Relaxed structures: Ni3Fe

Films of Ni3Fe with (100) faces were cut to different thicknesses. Each has the bulk's composition, and bare surfaces. Indices refer to the conventional cell of the ordered crystal (P4/nmm). On the cubic axes of the simpler crystal in which Fe and Ni aren't told apart, (100) is of the type {110}. The in-plane lattice was held at the bulk's, and all atoms relaxed.

Ni3Fe (P4/nmm), spin-polarized, relaxed in r2SCAN:
{"group": "P4/nmm", "origin": 2, "cell": {"a": 2.464, "c": 14.283}, "sites": [["Fe", "2c", 0.25, 0.25, 0.9315], ["Ni", "2c", 0.25, 0.25, 0.196], ["Ni", "2c", 0.25, 0.25, 0.4392], ["Ni", "2c", 0.25, 0.25, 0.6819]]}

Ni3Fe (P4/nmm), spin-polarized, relaxed in PBEsol:
{"group": "P4/nmm", "origin": 2, "cell": {"a": 2.442, "c": 14.152}, "sites": [["Fe", "2c", 0.25, 0.25, 0.9332], ["Ni", "2c", 0.25, 0.25, 0.1922], ["Ni", "2c", 0.25, 0.25, 0.4387], ["Ni", "2c", 0.25, 0.25, 0.6835]]}

The (100) surface of Ni3Fe (P4/nmm), 3.7 Å film, spin-polarized, relaxed in r2SCAN:
12
Lattice="2.4641 0 0 0 14.2833 0 0 0 15.4425" pbc="T T F"
Ni 0 2.76 6.572
Ni 0 6.263 6.595
Ni 0 9.76 6.574
Fe 0 13.322 6.585
Fe 1.232 0.983 7.721
Ni 1.232 4.49 7.721
Ni 1.232 8.031 7.721
Ni 1.232 11.521 7.721
Ni 0 6.263 8.848
Ni 0 2.76 8.87
Ni 0 9.76 8.869
Fe 0 13.322 8.858

The (100) surface of Ni3Fe (P4/nmm), 3.7 Å film, spin-polarized, relaxed in PBEsol:
12
Lattice="2.4424 0 0 0 14.1524 0 0 0 15.4425" pbc="T T F"
Ni 0 2.701 6.568
Ni 0 6.187 6.594
Ni 0 9.682 6.587
Fe 0 13.245 6.592
Fe 1.221 0.968 7.721
Ni 1.221 4.426 7.721
Ni 1.221 7.942 7.721
Ni 1.221 11.451 7.721
Ni 0 6.187 8.849
Fe 0 13.245 8.85
Ni 0 2.701 8.874
Ni 0 9.682 8.855

The (100) surface of Ni3Fe (P4/nmm), 4.9 Å film, spin-polarized, relaxed in r2SCAN:
16
Lattice="2.4641 0 0 0 14.2833 0 0 0 16.6637" pbc="T T F"
Ni 0 2.776 6.495
Ni 0 6.358 6.539
Ni 0 9.792 6.652
Fe 0 13.286 6.669
Fe 1.232 0.973 7.6
Ni 1.232 4.537 7.556
Ni 1.232 8.057 7.75
Ni 1.232 11.502 7.787
Ni 0 2.781 8.877
Ni 0 6.226 8.914
Ni 0 9.746 9.107
Fe 0 13.31 9.063
Fe 1.232 0.997 9.995
Ni 1.232 4.491 10.012
Ni 1.232 7.925 10.125
Ni 1.232 11.508 10.168

The (100) surface of Ni3Fe (P4/nmm), 4.9 Å film, spin-polarized, relaxed in PBEsol:
16
Lattice="2.4424 0 0 0 14.1524 0 0 0 16.6637" pbc="T T F"
Ni 0 2.691 6.537
Ni 0 6.25 6.6
Ni 0 9.724 6.649
Fe 0 13.209 6.626
Fe 1.221 0.928 7.613
Ni 1.221 4.454 7.599
Ni 1.221 7.984 7.705
Ni 1.221 11.457 7.738
Ni 0 2.695 8.926
Ni 0 6.169 8.959
Ni 0 9.698 9.065
Fe 0 13.224 9.05
Fe 1.221 0.943 10.038
Ni 1.221 4.428 10.015
Ni 1.221 7.902 10.063
Ni 1.221 11.461 10.127

The (100) surface of Ni3Fe (P4/nmm), 6.1 Å film, spin-polarized, relaxed in r2SCAN:
20
Lattice="2.4641 0 0 0 14.2833 0 0 0 17.885" pbc="T T F"
Ni 0 2.789 6.558
Ni 0 6.252 6.574
Ni 0 9.734 6.583
Fe 0 13.33 6.554
Fe 1.232 0.984 7.613
Ni 1.232 11.529 7.633
Ni 1.232 4.498 7.681
Ni 1.232 8.017 7.678
Ni 0 2.709 8.942
Ni 0 6.261 8.942
Ni 0 9.804 8.942
Fe 0 13.326 8.942
Ni 1.232 4.498 10.204
Ni 1.232 8.017 10.207
Fe 1.232 0.984 10.272
Ni 1.232 11.529 10.252
Ni 0 2.789 11.327
Ni 0 6.252 11.311
Ni 0 9.734 11.302
Fe 0 13.33 11.331

The (100) surface of Ni3Fe (P4/nmm), 6.1 Å film, spin-polarized, relaxed in PBEsol:
20
Lattice="2.4424 0 0 0 14.1524 0 0 0 17.885" pbc="T T F"
Ni 0 2.711 6.577
Ni 0 6.201 6.601
Ni 0 9.68 6.594
Fe 0 13.235 6.574
Fe 1.221 0.947 7.648
Ni 1.221 4.446 7.676
Ni 1.221 7.946 7.684
Ni 1.221 11.452 7.666
Ni 0 2.685 8.942
Ni 0 6.19 8.942
Ni 0 9.692 8.942
Fe 0 13.221 8.942
Fe 1.221 0.947 10.237
Ni 1.221 4.446 10.209
Ni 1.221 7.946 10.201
Ni 1.221 11.452 10.219
Ni 0 2.711 11.308
Ni 0 6.201 11.284
Ni 0 9.68 11.291
Fe 0 13.235 11.311

The (100) surface of Ni3Fe (P4/nmm), 7.3 Å film, spin-polarized, relaxed in r2SCAN:
24
Lattice="2.4641 0 0 0 14.2833 0 0 0 19.1062" pbc="T T F"
Ni 0 2.805 6.544
Ni 0 6.276 6.588
Ni 0 9.763 6.578
Fe 0 13.336 6.58
Fe 1.232 1.009 7.624
Ni 1.232 4.512 7.673
Ni 1.232 8.028 7.69
Ni 1.232 11.53 7.682
Ni 0 2.767 8.935
Ni 0 6.264 8.929
Ni 0 9.758 8.933
Fe 0 13.323 8.951
Fe 1.232 0.96 10.155
Ni 1.232 4.525 10.173
Ni 1.232 8.019 10.177
Ni 1.232 11.517 10.172
Ni 0 2.753 11.425
Ni 0 6.255 11.416
Ni 0 9.771 11.433
Fe 0 13.275 11.482
Fe 1.232 0.947 12.526
Ni 1.232 4.52 12.528
Ni 1.232 8.007 12.518
Ni 1.232 11.478 12.562

The (100) surface of Ni3Fe (P4/nmm), 7.3 Å film, spin-polarized, relaxed in PBEsol:
24
Lattice="2.4424 0 0 0 14.1524 0 0 0 19.1062" pbc="T T F"
Ni 0 2.724 6.573
Ni 0 6.217 6.6
Ni 0 9.688 6.596
Fe 0 13.25 6.605
Fe 1.221 0.964 7.664
Ni 1.221 4.462 7.684
Ni 1.221 7.956 7.703
Ni 1.221 11.454 7.693
Ni 0 2.708 8.942
Ni 0 6.202 8.94
Ni 0 9.689 8.946
Fe 0 13.217 8.962
Fe 1.221 0.935 10.144
Ni 1.221 4.464 10.16
Ni 1.221 7.95 10.167
Ni 1.221 11.444 10.164
Ni 0 2.699 11.413
Ni 0 6.196 11.403
Ni 0 9.69 11.422
Fe 0 13.188 11.442
Fe 1.221 0.903 12.501
Ni 1.221 4.464 12.511
Ni 1.221 7.935 12.507
Ni 1.221 11.428 12.533
